Relaxed structures: FeRhPd

In FeRhPd, every Pd atom was replaced by Cu, Ag, Pt or Au. Each began in the structure of FeRhPd, and the atoms and the lattice relaxed within its symmetry.

FeRhPt (P4/nmm), spin-polarized, relaxed in PBEsol (VASP):
{"group": "P4/nmm", "origin": 2, "cell": {"a": 2.688, "c": 11.087}, "sites": [["Fe", "2c", 0.25, 0.25, 0.7574], ["Pt", "2c", 0.25, 0.25, 0.4047], ["Rh", "2c", 0.25, 0.25, 0.0855]]}

FeRhCu (P4/nmm), held on the lattice of FeRhPd, spin-polarized, relaxed in PBEsol (VASP):
{"group": "P4/nmm", "origin": 2, "cell": {"a": 2.683, "c": 11.037}, "sites": [["Cu", "2c", 0.25, 0.25, 0.4185], ["Fe", "2c", 0.25, 0.25, 0.7456], ["Rh", "2c", 0.25, 0.25, 0.0885]]}
